Relaxed structures: Ta2TiSi2C5

In Ta2TiSi2C5, one C atom in 15 (next to 4 Si) was replaced by B, N or Ge. All runs used one cell of 30 atoms, in which the atoms and the lattice relaxed.

Ta2TiSi2C5 (P3m1), relaxed in r2SCAN+SOC:
{"group": "P3m1", "cell": {"a": 3.237, "c": 13.621}, "sites": [["C", "1a", 0, 0, 0.0404], ["C", "1a", 0, 0, 0.4715], ["C", "1b", "1/3", "2/3", 0.6542], ["C", "1c", "2/3", "1/3", 0.2521], ["C", "1c", "2/3", "1/3", 0.8356], ["Si", "1a", 0, 0, 0.6119], ["Si", "1b", "1/3", "2/3", 0.796], ["Ta", "1a", 0, 0, 0.1934], ["Ta", "1c", "2/3", "1/3", 0.4049], ["Ti", "1c", "2/3", "1/3", 0.99]]}

Ta2TiSi2C5 (P3m1), relaxed in HSE06:
{"group": "P3m1", "cell": {"a": 3.236, "c": 13.565}, "sites": [["C", "1a", 0, 0, 0.0394], ["C", "1a", 0, 0, 0.471], ["C", "1b", "1/3", "2/3", 0.6544], ["C", "1c", "2/3", "1/3", 0.251], ["C", "1c", "2/3", "1/3", 0.8362], ["Si", "1a", 0, 0, 0.6124], ["Si", "1b", "1/3", "2/3", 0.7964], ["Ta", "1a", 0, 0, 0.1937], ["Ta", "1c", "2/3", "1/3", 0.4049], ["Ti", "1c", "2/3", "1/3", 0.9905]]}

B substituting for C (next to 4 Si) in Ta2TiSi2C5 (P3m1), 1 in 15, relaxed in r2SCAN:
{"group": "P31m", "cell": {"a": 5.667, "c": 13.545}, "sites": [["B", "1a", 0, 0, 0.6516], ["C", "2b", "1/3", "2/3", 0.6532], ["C", "3c", 0, 0.3312, 0.2509], ["C", "3c", 0, 0.3392, 0.8383], ["C", "3c", 0, 0.6598, 0.4674], ["C", "3c", 0, 0.666, 0.0413], ["Si", "1a", 0, 0, 0.8003], ["Si", "2b", "1/3", "2/3", 0.7958], ["Si", "3c", 0, 0.6557, 0.6127], ["Ta", "3c", 0, 0.3282, 0.4045], ["Ta", "3c", 0, 0.6646, 0.1938], ["Ti", "3c", 0, 0.3328, 0.9911]]}

B substituting for C (next to 4 Si) in Ta2TiSi2C5 (P3m1), 1 in 15, relaxed in PBEsol:
{"group": "P31m", "cell": {"a": 5.643, "c": 13.49}, "sites": [["B", "1a", 0, 0, 0.652], ["C", "2b", "1/3", "2/3", 0.6534], ["C", "3c", 0, 0.3308, 0.2503], ["C", "3c", 0, 0.3391, 0.8386], ["C", "3c", 0, 0.6615, 0.4676], ["C", "3c", 0, 0.6655, 0.0407], ["Si", "1a", 0, 0, 0.8021], ["Si", "2b", "1/3", "2/3", 0.7965], ["Si", "3c", 0, 0.6552, 0.6132], ["Ta", "3c", 0, 0.3297, 0.4039], ["Ta", "3c", 0, 0.6645, 0.193], ["Ti", "3c", 0, 0.3324, 0.9915]]}

B substituting for C (next to 4 Si) in Ta2TiSi2C5 (P3m1), 1 in 15, relaxed in r2SCAN+SOC:
{"group": "P31m", "cell": {"a": 5.664, "c": 13.545}, "sites": [["B", "1a", 0, 0, 0.6516], ["C", "2b", "1/3", "2/3", 0.6531], ["C", "3c", 0, 0.3312, 0.2509], ["C", "3c", 0, 0.3392, 0.8384], ["C", "3c", 0, 0.6606, 0.4674], ["C", "3c", 0, 0.6659, 0.0414], ["Si", "1a", 0, 0, 0.8003], ["Si", "2b", "1/3", "2/3", 0.7957], ["Si", "3c", 0, 0.6559, 0.6127], ["Ta", "3c", 0, 0.3288, 0.4044], ["Ta", "3c", 0, 0.6647, 0.1938], ["Ti", "3c", 0, 0.3327, 0.9911]]}

B substituting for C (next to 4 Si) in Ta2TiSi2C5 (P3m1), 1 in 15, relaxed in HSE06:
{"group": "P31m", "cell": {"a": 5.655, "c": 13.514}, "sites": [["B", "1a", 0, 0, 0.6517], ["C", "2b", "1/3", "2/3", 0.6535], ["C", "3c", 0, 0.3312, 0.2506], ["C", "3c", 0, 0.3392, 0.839], ["C", "3c", 0, 0.6593, 0.4673], ["C", "3c", 0, 0.6659, 0.0405], ["Si", "1a", 0, 0, 0.8003], ["Si", "2b", "1/3", "2/3", 0.796], ["Si", "3c", 0, 0.6555, 0.6134], ["Ta", "3c", 0, 0.3279, 0.4044], ["Ta", "3c", 0, 0.6644, 0.1936], ["Ti", "3c", 0, 0.3329, 0.9909]]}

N substituting for C (next to 4 Si) in Ta2TiSi2C5 (P3m1), 1 in 15, relaxed in r2SCAN:
{"group": "P31m", "cell": {"a": 5.574, "c": 13.687}, "sites": [["C", "2b", "1/3", "2/3", 0.6554], ["C", "3c", 0, 0.3307, 0.8329], ["C", "3c", 0, 0.3339, 0.2536], ["C", "3c", 0, 0.6663, 0.04], ["C", "3c", 0, 0.6694, 0.4748], ["N", "1a", 0, 0, 0.6548], ["Si", "1a", 0, 0, 0.7976], ["Si", "2b", "1/3", "2/3", 0.796], ["Si", "3c", 0, 0.6641, 0.6099], ["Ta", "3c", 0, 0.3348, 0.4048], ["Ta", "3c", 0, 0.667, 0.1928], ["Ti", "3c", 0, 0.3325, 0.9894]]}

N substituting for C (next to 4 Si) in Ta2TiSi2C5 (P3m1), 1 in 15, relaxed in PBEsol:
{"group": "P31m", "cell": {"a": 5.55, "c": 13.646}, "sites": [["C", "2b", "1/3", "2/3", 0.6558], ["C", "3c", 0, 0.3309, 0.8335], ["C", "3c", 0, 0.3345, 0.2534], ["C", "3c", 0, 0.666, 0.0397], ["C", "3c", 0, 0.6691, 0.4747], ["N", "1a", 0, 0, 0.6551], ["Si", "1a", 0, 0, 0.7987], ["Si", "2b", "1/3", "2/3", 0.7971], ["Si", "3c", 0, 0.6648, 0.6106], ["Ta", "3c", 0, 0.3347, 0.4041], ["Ta", "3c", 0, 0.6674, 0.1917], ["Ti", "3c", 0, 0.3324, 0.9892]]}

N substituting for C (next to 4 Si) in Ta2TiSi2C5 (P3m1), 1 in 15, relaxed in r2SCAN+SOC:
{"group": "P31m", "cell": {"a": 5.572, "c": 13.683}, "sites": [["C", "2b", "1/3", "2/3", 0.6554], ["C", "3c", 0, 0.3307, 0.8329], ["C", "3c", 0, 0.3342, 0.2536], ["C", "3c", 0, 0.6662, 0.0401], ["C", "3c", 0, 0.6692, 0.4748], ["N", "1a", 0, 0, 0.6548], ["Si", "1a", 0, 0, 0.7977], ["Si", "2b", "1/3", "2/3", 0.7961], ["Si", "3c", 0, 0.6642, 0.6099], ["Ta", "3c", 0, 0.3347, 0.4047], ["Ta", "3c", 0, 0.6672, 0.1928], ["Ti", "3c", 0, 0.3325, 0.9894]]}

N substituting for C (next to 4 Si) in Ta2TiSi2C5 (P3m1), 1 in 15, relaxed in HSE06:
{"group": "P31m", "cell": {"a": 5.568, "c": 13.628}, "sites": [["C", "2b", "1/3", "2/3", 0.6557], ["C", "3c", 0, 0.3307, 0.8335], ["C", "3c", 0, 0.3342, 0.2527], ["C", "3c", 0, 0.6663, 0.0389], ["C", "3c", 0, 0.6686, 0.4745], ["N", "1a", 0, 0, 0.655], ["Si", "1a", 0, 0, 0.7979], ["Si", "2b", "1/3", "2/3", 0.7965], ["Si", "3c", 0, 0.6645, 0.6104], ["Ta", "3c", 0, 0.3341, 0.4047], ["Ta", "3c", 0, 0.667, 0.1931], ["Ti", "3c", 0, 0.3325, 0.9898]]}

Ge substituting for C (next to 4 Si) in Ta2TiSi2C5 (P3m1), 1 in 15, relaxed in r2SCAN:
{"group": "P31m", "cell": {"a": 5.742, "c": 13.58}, "sites": [["C", "2b", "1/3", "2/3", 0.6531], ["C", "3c", 0, 0.3304, 0.2476], ["C", "3c", 0, 0.3441, 0.8418], ["C", "3c", 0, 0.648, 0.463], ["C", "3c", 0, 0.6673, 0.0426], ["Ge", "1a", 0, 0, 0.6518], ["Si", "1a", 0, 0, 0.8215], ["Si", "2b", "1/3", "2/3", 0.7986], ["Si", "3c", 0, 0.614, 0.6034], ["Ta", "3c", 0, 0.3175, 0.401], ["Ta", "3c", 0, 0.6631, 0.1949], ["Ti", "3c", 0, 0.3338, 0.9969]]}

Ge substituting for C (next to 4 Si) in Ta2TiSi2C5 (P3m1), 1 in 15, relaxed in PBEsol:
{"group": "P31m", "cell": {"a": 5.716, "c": 13.517}, "sites": [["C", "2b", "1/3", "2/3", 0.6538], ["C", "3c", 0, 0.3299, 0.2472], ["C", "3c", 0, 0.3442, 0.8415], ["C", "3c", 0, 0.6526, 0.4634], ["C", "3c", 0, 0.6665, 0.0417], ["Ge", "1a", 0, 0, 0.653], ["Si", "1a", 0, 0, 0.8259], ["Si", "2b", "1/3", "2/3", 0.7992], ["Si", "3c", 0, 0.6111, 0.6036], ["Ta", "3c", 0, 0.3219, 0.4004], ["Ta", "3c", 0, 0.6631, 0.1938], ["Ti", "3c", 0, 0.3329, 0.9968]]}

Ge substituting for C (next to 4 Si) in Ta2TiSi2C5 (P3m1), 1 in 15, relaxed in r2SCAN+SOC:
{"group": "P31m", "cell": {"a": 5.741, "c": 13.575}, "sites": [["C", "2b", "1/3", "2/3", 0.6531], ["C", "3c", 0, 0.3304, 0.2475], ["C", "3c", 0, 0.344, 0.8419], ["C", "3c", 0, 0.648, 0.4629], ["C", "3c", 0, 0.6674, 0.0428], ["Ge", "1a", 0, 0, 0.6516], ["Si", "1a", 0, 0, 0.8214], ["Si", "2b", "1/3", "2/3", 0.7986], ["Si", "3c", 0, 0.614, 0.6033], ["Ta", "3c", 0, 0.3174, 0.4008], ["Ta", "3c", 0, 0.6631, 0.195], ["Ti", "3c", 0, 0.3339, 0.997]]}

Ge substituting for C (next to 4 Si) in Ta2TiSi2C5 (P3m1), 1 in 15, relaxed in HSE06:
{"group": "P31m", "cell": {"a": 5.733, "c": 13.527}, "sites": [["C", "2b", "1/3", "2/3", 0.6537], ["C", "3c", 0, 0.3306, 0.2471], ["C", "3c", 0, 0.3439, 0.8428], ["C", "3c", 0, 0.6458, 0.4626], ["C", "3c", 0, 0.6674, 0.0417], ["Ge", "1a", 0, 0, 0.6513], ["Si", "1a", 0, 0, 0.8215], ["Si", "2b", "1/3", "2/3", 0.7991], ["Si", "3c", 0, 0.6126, 0.6036], ["Ta", "3c", 0, 0.3161, 0.4006], ["Ta", "3c", 0, 0.663, 0.195], ["Ti", "3c", 0, 0.3341, 0.9972]]}
